Relaxed structures: Al2SSe2

Hydrostatic pressure was applied to Al2SSe2. The atoms and the lattice relaxed at each pressure.

Al2SSe2 (I41md), relaxed in TM (VASP):
{"group": "I4_1md", "cell": {"a": 6.926, "c": 10.983}, "sites": [["Al", "8b", 0, 0.2341, 0.7494], ["S", "4a", 0, 0, 0.388], ["Se", "8b", 0, 0.2426, 0.9682]]}

Al2SSe2 (I41md), at 1 GPa, relaxed in HSE06 (VASP):
{"group": "I4_1md", "cell": {"a": 6.915, "c": 11.084}, "sites": [["Al", "8b", 0, 0.2345, 0.75], ["S", "4a", 0, 0, 0.3906], ["Se", "8b", 0, 0.2437, 0.9663]]}

Al2SSe2 (I41md), at 1 GPa, relaxed in PBEsol (VASP):
{"group": "I4_1md", "cell": {"a": 6.878, "c": 10.957}, "sites": [["Al", "8b", 0, 0.2347, 0.7497], ["S", "4a", 0, 0, 0.3861], ["Se", "8b", 0, 0.2395, 0.9689]]}

Al2SSe2 (I41md), at 1 GPa, relaxed in r2SCAN (VASP):
{"group": "I4_1md", "cell": {"a": 6.921, "c": 11.039}, "sites": [["Al", "8b", 0, 0.2341, 0.7497], ["S", "4a", 0, 0, 0.39], ["Se", "8b", 0, 0.2434, 0.9668]]}

Al2SSe2 (I41md), at 1 GPa, relaxed in TM (VASP):
{"group": "I4_1md", "cell": {"a": 6.87, "c": 10.793}, "sites": [["Al", "8b", 0, 0.2345, 0.7491], ["S", "4a", 0, 0, 0.3837], ["Se", "8b", 0, 0.2407, 0.9706]]}

Al2SSe2 (I41md), at 2 GPa, relaxed in HSE06 (VASP):
{"group": "I4_1md", "cell": {"a": 6.863, "c": 10.919}, "sites": [["Al", "8b", 0, 0.2348, 0.7497], ["S", "4a", 0, 0, 0.3871], ["Se", "8b", 0, 0.2418, 0.9683]]}

Al2SSe2 (I41md), at 2 GPa, relaxed in PBEsol (VASP):
{"group": "I4_1md", "cell": {"a": 6.824, "c": 10.777}, "sites": [["Al", "8b", 0, 0.2351, 0.7494], ["S", "4a", 0, 0, 0.382], ["Se", "8b", 0, 0.2376, 0.9712]]}

Al2SSe2 (I41md), at 2 GPa, relaxed in r2SCAN (VASP):
{"group": "I4_1md", "cell": {"a": 6.87, "c": 10.878}, "sites": [["Al", "8b", 0, 0.2343, 0.7495], ["S", "4a", 0, 0, 0.3865], ["Se", "8b", 0, 0.2416, 0.9688]]}

Al2SSe2 (I41md), at 2 GPa, relaxed in TM (VASP):
{"group": "I4_1md", "cell": {"a": 6.821, "c": 10.619}, "sites": [["Al", "8b", 0, 0.2349, 0.7487], ["S", "4a", 0, 0, 0.3797], ["Se", "8b", 0, 0.239, 0.9729]]}

Al2SSe2 (I41md), at 4 GPa, relaxed in HSE06 (VASP):
{"group": "I4_1md", "cell": {"a": 6.774, "c": 10.626}, "sites": [["Al", "8b", 0, 0.2355, 0.7492], ["S", "4a", 0, 0, 0.3805], ["Se", "8b", 0, 0.2387, 0.9721]]}

Al2SSe2 (I41md), at 4 GPa, relaxed in PBEsol (VASP):
{"group": "I4_1md", "cell": {"a": 6.735, "c": 10.451}, "sites": [["Al", "8b", 0, 0.2359, 0.7487], ["S", "4a", 0, 0, 0.3743], ["Se", "8b", 0, 0.2347, 0.9757]]}

Al2SSe2 (I41md), at 4 GPa, relaxed in r2SCAN (VASP):
{"group": "I4_1md", "cell": {"a": 6.784, "c": 10.587}, "sites": [["Al", "8b", 0, 0.235, 0.749], ["S", "4a", 0, 0, 0.3799], ["Se", "8b", 0, 0.2388, 0.9726]]}

Al2SSe2 (I41md), at 4 GPa, relaxed in TM (VASP):
{"group": "I4_1md", "cell": {"a": 6.739, "c": 10.309}, "sites": [["Al", "8b", 0, 0.2357, 0.748], ["S", "4a", 0, 0, 0.3723], ["Se", "8b", 0, 0.2363, 0.9774]]}
